Relaxed structures: Fe3Al2Si

Biaxial strain was applied to Fe3Al2Si in the (0001) plane. Positive strain is tensile. Indices refer to the conventional cell of the ordered crystal (P-3m1). The atoms and the rest of the lattice relaxed, so that the only stress is the imposed one.

Fe3Al2Si (P-3m1), -1% biaxial strain in the (0001) plane, spin-polarized, relaxed in PBEsol (our DFT code):
{"group": "P-3m1", "cell": {"a": 3.914, "c": 4.882}, "sites": [["Al", "2d", "1/3", "2/3", 0.8411], ["Fe", "1a", 0, 0, 0], ["Fe", "2d", "1/3", "2/3", 0.3454], ["Si", "1b", 0, 0, 0.5]]}

Fe3Al2Si (P-3m1), -1% biaxial strain in the (0001) plane, spin-polarized, relaxed in r2SCAN (VASP):
{"group": "P-3m1", "cell": {"a": 3.92, "c": 4.883}, "sites": [["Al", "2d", "1/3", "2/3", 0.8415], ["Fe", "1a", 0, 0, 0], ["Fe", "2d", "1/3", "2/3", 0.3462], ["Si", "1b", 0, 0, 0.5]]}

Fe3Al2Si (P-3m1), +1% biaxial strain in the (0001) plane, spin-polarized, relaxed in PBEsol (our DFT code):
{"group": "P-3m1", "cell": {"a": 3.993, "c": 4.832}, "sites": [["Al", "2d", "1/3", "2/3", 0.8418], ["Fe", "1a", 0, 0, 0], ["Fe", "2d", "1/3", "2/3", 0.3454], ["Si", "1b", 0, 0, 0.5]]}

Fe3Al2Si (P-3m1), +1% biaxial strain in the (0001) plane, spin-polarized, relaxed in r2SCAN (VASP):
{"group": "P-3m1", "cell": {"a": 3.999, "c": 4.844}, "sites": [["Al", "2d", "1/3", "2/3", 0.8436], ["Fe", "1a", 0, 0, 0], ["Fe", "2d", "1/3", "2/3", 0.3486], ["Si", "1b", 0, 0, 0.5]]}

Fe3Al2Si (P-3m1), +2% biaxial strain in the (0001) plane, spin-polarized, relaxed in PBEsol (our DFT code):
{"group": "P-3m1", "cell": {"a": 4.032, "c": 4.811}, "sites": [["Al", "2d", "1/3", "2/3", 0.8422], ["Fe", "1a", 0, 0, 0], ["Fe", "2d", "1/3", "2/3", 0.3454], ["Si", "1b", 0, 0, 0.5]]}

Fe3Al2Si (P-3m1), +2% biaxial strain in the (0001) plane, spin-polarized, relaxed in r2SCAN (VASP) (doubtful):
{"group": "P-3m1", "cell": {"a": 4.039, "c": 4.832}, "sites": [["Al", "2d", "1/3", "2/3", 0.8444], ["Fe", "1a", 0, 0, 0], ["Fe", "2d", "1/3", "2/3", 0.35], ["Si", "1b", 0, 0, 0.5]]}

Fe3Al2Si (P-3m1), +2% biaxial strain in the (0001) plane, other dimensions held, spin-polarized, relaxed in PBEsol (our DFT code):
{"group": "P-3m1", "cell": {"a": 4.032, "c": 4.856}, "sites": [["Al", "2d", "1/3", "2/3", 0.8425], ["Fe", "1a", 0, 0, 0], ["Fe", "2d", "1/3", "2/3", 0.3461], ["Si", "1b", 0, 0, 0.5]]}

Fe3Al2Si (P-3m1), +2% biaxial strain in the (0001) plane, other dimensions held, spin-polarized, relaxed in r2SCAN (VASP) (doubtful):
{"group": "P-3m1", "cell": {"a": 4.039, "c": 4.86}, "sites": [["Al", "2d", "1/3", "2/3", 0.8446], ["Fe", "1a", 0, 0, 0], ["Fe", "2d", "1/3", "2/3", 0.3507], ["Si", "1b", 0, 0, 0.5]]}
